Computed properties of TaZrCN (P21/m)

TaZrCN was modelled from HfZrCN (P21/m; itself made from HfN by substitution) by replacing Hf by Ta.

Method
PBEsol: plane-wave DFT (GPAW), gave the structure
PET-OMat-S: machine-learned potential, relaxed for itself

Computing times, on virtual CPUs of a shared server
Method | k-points | One run
PBEsol (GPAW) | 7×12×7 | 4.4 min on 8 CPUs
r2SCAN (VASP) | 7×12×7 | not given
PET-OMat-S | n/a | under 1 s on 1 CPU
One run is the wall time to compute the 8-atom cell from scratch, at fixed geometry with those k-points, plus any analysis of its bands, orbitals and charges, which differs between methods.

The density of states is a broadened average over interpolated bands, and can be 20% or more from the value at the Fermi level itself. The formation energy's elemental references include diamond-cubic C.

Structure
{"space_group": "P21/m (No. 11)", "abc_angstrom": [5.518, 3.179, 5.527], "angles": [90, 109.5, 90], "sites": [["C", "2e", 0.2413, 0.25, 0.9968], ["N", "2e", 0.2347, 0.75, 0.4949], ["Zr", "2e", 0.5002, 0.75, 0.247], ["Ta", "2e", 0.9967, 0.25, 0.2365]]}

Properties
Method | Formation energy (eV/atom) | Volume per atom (Å³) | Bulk modulus (GPa) | Density of states at E_F (states/eV per atom)
PBEsol | −1.240 | 11.42 | n/a | 0.30
PET-OMat-S | −1.163 | 11.76 | 265 | n/a

It has no band gap in PBEsol, and the states at the Fermi level are mainly Ta d and Zr d.

Stability
At 0 K, PET-OMat-S finds no imaginary vibration in a supercell of 16 atoms.